Relaxed structures: HgTe

Biaxial strain was applied to HgTe in the (0001) plane. Positive strain is tensile. The atoms and the rest of the lattice relaxed, so that the only stress is the imposed one.

HgTe (P3221), relaxed in PBE+D3(BJ)-ATM+SOC (our DFT code):
{"group": "P3_221", "cell": {"a": 4.531, "c": 10.238}, "sites": [["Hg", "3a", 0, 0.6527, "1/3"], ["Te", "3b", 0, 0.5413, "5/6"]]}

HgTe (P3221), relaxed in PBEsol (SIESTA):
{"group": "P3_221", "cell": {"a": 4.442, "c": 10.225}, "sites": [["Hg", "3a", 0, 0.6473, "1/3"], ["Te", "3b", 0, 0.5624, "5/6"]]}

HgTe (P3221), -2% biaxial strain in the (0001) plane, relaxed in PBE (VASP):
{"group": "P3_221", "cell": {"a": 4.66, "c": 10.538}, "sites": [["Hg", "3a", 0, 0.677, "1/3"], ["Te", "3b", 0, 0.5189, "5/6"]]}

HgTe (P3221), -2% biaxial strain in the (0001) plane, relaxed in r2SCAN (our DFT code):
{"group": "P3_221", "cell": {"a": 4.592, "c": 10.52}, "sites": [["Hg", "3a", 0, 0.6849, "1/3"], ["Te", "3b", 0, 0.5171, "5/6"]]}

HgTe (P3221), -2% biaxial strain in the (0001) plane, relaxed in PBEsol (SIESTA):
{"group": "P3_221", "cell": {"a": 4.353, "c": 10.416}, "sites": [["Hg", "3a", 0, 0.6521, "1/3"], ["Te", "3b", 0, 0.5709, "5/6"]]}

HgTe (P3221), -1% biaxial strain in the (0001) plane, relaxed in PBE (VASP):
{"group": "P3_221", "cell": {"a": 4.708, "c": 10.483}, "sites": [["Hg", "3a", 0, 0.6837, "1/3"], ["Te", "3b", 0, 0.5143, "5/6"]]}

HgTe (P3221), -1% biaxial strain in the (0001) plane, relaxed in r2SCAN (our DFT code):
{"group": "P3_221", "cell": {"a": 4.638, "c": 10.461}, "sites": [["Hg", "3a", 0, 0.6909, "1/3"], ["Te", "3b", 0, 0.5128, "5/6"]]}

HgTe (P3221), -1% biaxial strain in the (0001) plane, relaxed in PBEsol (SIESTA):
{"group": "P3_221", "cell": {"a": 4.397, "c": 10.33}, "sites": [["Hg", "3a", 0, 0.6487, "1/3"], ["Te", "3b", 0, 0.566, "5/6"]]}

HgTe (P3221), +1% biaxial strain in the (0001) plane, relaxed in PBEsol (SIESTA):
{"group": "P3_221", "cell": {"a": 4.486, "c": 10.141}, "sites": [["Hg", "3a", 0, 0.6439, "1/3"], ["Te", "3b", 0, 0.5585, "5/6"]]}

HgTe (P3221), +2% biaxial strain in the (0001) plane, relaxed in PBE (VASP):
{"group": "P3_221", "cell": {"a": 4.85, "c": 10.357}, "sites": [["Hg", "3a", 0, 0.705, "1/3"], ["Te", "3b", 0, 0.4999, "5/6"]]}

HgTe (P3221), +2% biaxial strain in the (0001) plane, relaxed in PBE+D3(BJ)-ATM+SOC (our DFT code):
{"group": "P3_221", "cell": {"a": 4.621, "c": 10.064}, "sites": [["Hg", "3a", 0, 0.6561, "1/3"], ["Te", "3b", 0, 0.5347, "5/6"]]}

HgTe (P3221), +2% biaxial strain in the (0001) plane, relaxed in r2SCAN (our DFT code):
{"group": "P3_221", "cell": {"a": 4.779, "c": 10.313}, "sites": [["Hg", "3a", 0, 0.7097, "1/3"], ["Te", "3b", 0, 0.4997, "5/6"]]}

HgTe (P3221), +2% biaxial strain in the (0001) plane, relaxed in PBEsol (SIESTA):
{"group": "P3_221", "cell": {"a": 4.531, "c": 10.059}, "sites": [["Hg", "3a", 0, 0.6411, "1/3"], ["Te", "3b", 0, 0.5547, "5/6"]]}

HgTe (P3221), +2% biaxial strain in the (0001) plane, other dimensions held, relaxed in PBE (VASP):
{"group": "P3_221", "cell": {"a": 4.85, "c": 10.434}, "sites": [["Hg", "3a", 0, 0.709, "1/3"], ["Te", "3b", 0, 0.4974, "5/6"]]}

HgTe (P3221), +2% biaxial strain in the (0001) plane, other dimensions held, relaxed in r2SCAN (our DFT code):
{"group": "P3_221", "cell": {"a": 4.779, "c": 10.409}, "sites": [["Hg", "3a", 0, 0.7146, "1/3"], ["Te", "3b", 0, 0.4965, "5/6"]]}

HgTe (P3221), +2% biaxial strain in the (0001) plane, other dimensions held, relaxed in PBEsol (SIESTA):
{"group": "P3_221", "cell": {"a": 4.531, "c": 10.226}, "sites": [["Hg", "3a", 0, 0.6392, "1/3"], ["Te", "3b", 0, 0.5505, "5/6"]]}
